Relaxed structures: BaSi2

A uniaxial stress strained BaSi2 along [0001]. Positive strain is tensile. The atoms and the rest of the lattice relaxed, so that the only stress is the imposed one.

BaSi2 (P-3m1), -2.4% uniaxial strain along [0001], relaxed in r2SCAN (our DFT code):
{"group": "P-3m1", "cell": {"a": 4.073, "c": 5.249}, "sites": [["Ba", "1a", 0, 0, 0], ["Si", "2d", "1/3", "2/3", 0.4403]]}

BaSi2 (P-3m1), -2.4% uniaxial strain along [0001], relaxed in PBEsol (GPAW):
{"group": "P-3m1", "cell": {"a": 4.075, "c": 5.068}, "sites": [["Ba", "1a", 0, 0, 0], ["Si", "2d", "1/3", "2/3", 0.4493]]}

BaSi2 (P-3m1), -2.4% uniaxial strain along [0001], relaxed in WC (Quantum ESPRESSO):
{"group": "P-3m1", "cell": {"a": 4.068, "c": 5.091}, "sites": [["Ba", "1a", 0, 0, 0], ["Si", "2d", "1/3", "2/3", 0.4466]]}

BaSi2 (P-3m1), -2.4% uniaxial strain along [0001], relaxed in OFR2 (VASP):
{"group": "P-3m1", "cell": {"a": 4.062, "c": 5.158}, "sites": [["Ba", "1a", 0, 0, 0], ["Si", "2d", "1/3", "2/3", 0.4386]]}

BaSi2 (P-3m1), -2.4% uniaxial strain along [0001], relaxed in HSE06 (our DFT code):
{"group": "P-3m1", "cell": {"a": 4.063, "c": 5.244}, "sites": [["Ba", "1a", 0, 0, 0], ["Si", "2d", "1/3", "2/3", 0.433]]}

BaSi2 (P-3m1), -1.2% uniaxial strain along [0001], relaxed in r2SCAN (our DFT code):
{"group": "P-3m1", "cell": {"a": 4.065, "c": 5.313}, "sites": [["Ba", "1a", 0, 0, 0], ["Si", "2d", "1/3", "2/3", 0.4376]]}

BaSi2 (P-3m1), -1.2% uniaxial strain along [0001], relaxed in PBEsol (GPAW):
{"group": "P-3m1", "cell": {"a": 4.062, "c": 5.13}, "sites": [["Ba", "1a", 0, 0, 0], ["Si", "2d", "1/3", "2/3", 0.4468]]}

BaSi2 (P-3m1), -1.2% uniaxial strain along [0001], relaxed in WC (Quantum ESPRESSO):
{"group": "P-3m1", "cell": {"a": 4.056, "c": 5.153}, "sites": [["Ba", "1a", 0, 0, 0], ["Si", "2d", "1/3", "2/3", 0.4439]]}

BaSi2 (P-3m1), -1.2% uniaxial strain along [0001], relaxed in OFR2 (VASP):
{"group": "P-3m1", "cell": {"a": 4.052, "c": 5.221}, "sites": [["Ba", "1a", 0, 0, 0], ["Si", "2d", "1/3", "2/3", 0.4362]]}

BaSi2 (P-3m1), -1.2% uniaxial strain along [0001], relaxed in HSE06 (our DFT code):
{"group": "P-3m1", "cell": {"a": 4.055, "c": 5.309}, "sites": [["Ba", "1a", 0, 0, 0], ["Si", "2d", "1/3", "2/3", 0.4323]]}

BaSi2 (P-3m1), +1.2% uniaxial strain along [0001], relaxed in r2SCAN (our DFT code):
{"group": "P-3m1", "cell": {"a": 4.049, "c": 5.442}, "sites": [["Ba", "1a", 0, 0, 0], ["Si", "2d", "1/3", "2/3", 0.4345]]}

BaSi2 (P-3m1), +1.2% uniaxial strain along [0001], relaxed in PBEsol (GPAW):
{"group": "P-3m1", "cell": {"a": 4.041, "c": 5.255}, "sites": [["Ba", "1a", 0, 0, 0], ["Si", "2d", "1/3", "2/3", 0.4422]]}

BaSi2 (P-3m1), +1.2% uniaxial strain along [0001], relaxed in WC (Quantum ESPRESSO):
{"group": "P-3m1", "cell": {"a": 4.036, "c": 5.278}, "sites": [["Ba", "1a", 0, 0, 0], ["Si", "2d", "1/3", "2/3", 0.4392]]}

BaSi2 (P-3m1), +1.2% uniaxial strain along [0001], relaxed in OFR2 (VASP):
{"group": "P-3m1", "cell": {"a": 4.034, "c": 5.348}, "sites": [["Ba", "1a", 0, 0, 0], ["Si", "2d", "1/3", "2/3", 0.4327]]}

BaSi2 (P-3m1), +1.2% uniaxial strain along [0001], relaxed in HSE06 (our DFT code):
{"group": "P-3m1", "cell": {"a": 4.039, "c": 5.438}, "sites": [["Ba", "1a", 0, 0, 0], ["Si", "2d", "1/3", "2/3", 0.4312]]}

BaSi2 (P-3m1), +2.4% uniaxial strain along [0001], relaxed in r2SCAN (our DFT code):
{"group": "P-3m1", "cell": {"a": 4.042, "c": 5.507}, "sites": [["Ba", "1a", 0, 0, 0], ["Si", "2d", "1/3", "2/3", 0.4335]]}

BaSi2 (P-3m1), +2.4% uniaxial strain along [0001], relaxed in PBEsol (GPAW):
{"group": "P-3m1", "cell": {"a": 4.032, "c": 5.317}, "sites": [["Ba", "1a", 0, 0, 0], ["Si", "2d", "1/3", "2/3", 0.44]]}

BaSi2 (P-3m1), +2.4% uniaxial strain along [0001], relaxed in WC (Quantum ESPRESSO):
{"group": "P-3m1", "cell": {"a": 4.027, "c": 5.341}, "sites": [["Ba", "1a", 0, 0, 0], ["Si", "2d", "1/3", "2/3", 0.4372]]}

BaSi2 (P-3m1), +2.4% uniaxial strain along [0001], relaxed in OFR2 (VASP):
{"group": "P-3m1", "cell": {"a": 4.025, "c": 5.412}, "sites": [["Ba", "1a", 0, 0, 0], ["Si", "2d", "1/3", "2/3", 0.4317]]}

BaSi2 (P-3m1), +2.4% uniaxial strain along [0001], relaxed in HSE06 (our DFT code):
{"group": "P-3m1", "cell": {"a": 4.032, "c": 5.502}, "sites": [["Ba", "1a", 0, 0, 0], ["Si", "2d", "1/3", "2/3", 0.4307]]}

BaSi2 (P-3m1), +2.4% uniaxial strain along [0001], other dimensions held, relaxed in r2SCAN (our DFT code):
{"group": "P-3m1", "cell": {"a": 4.057, "c": 5.507}, "sites": [["Ba", "1a", 0, 0, 0], ["Si", "2d", "1/3", "2/3", 0.4334]]}

BaSi2 (P-3m1), +2.4% uniaxial strain along [0001], other dimensions held, relaxed in PBEsol (GPAW):
{"group": "P-3m1", "cell": {"a": 4.051, "c": 5.317}, "sites": [["Ba", "1a", 0, 0, 0], ["Si", "2d", "1/3", "2/3", 0.44]]}

BaSi2 (P-3m1), +2.4% uniaxial strain along [0001], other dimensions held, relaxed in WC (Quantum ESPRESSO):
{"group": "P-3m1", "cell": {"a": 4.045, "c": 5.341}, "sites": [["Ba", "1a", 0, 0, 0], ["Si", "2d", "1/3", "2/3", 0.4372]]}

BaSi2 (P-3m1), +2.4% uniaxial strain along [0001], other dimensions held, relaxed in OFR2 (VASP):
{"group": "P-3m1", "cell": {"a": 4.043, "c": 5.412}, "sites": [["Ba", "1a", 0, 0, 0], ["Si", "2d", "1/3", "2/3", 0.4315]]}

BaSi2 (P-3m1), +2.4% uniaxial strain along [0001], other dimensions held, relaxed in HSE06 (our DFT code):
{"group": "P-3m1", "cell": {"a": 4.047, "c": 5.502}, "sites": [["Ba", "1a", 0, 0, 0], ["Si", "2d", "1/3", "2/3", 0.4306]]}
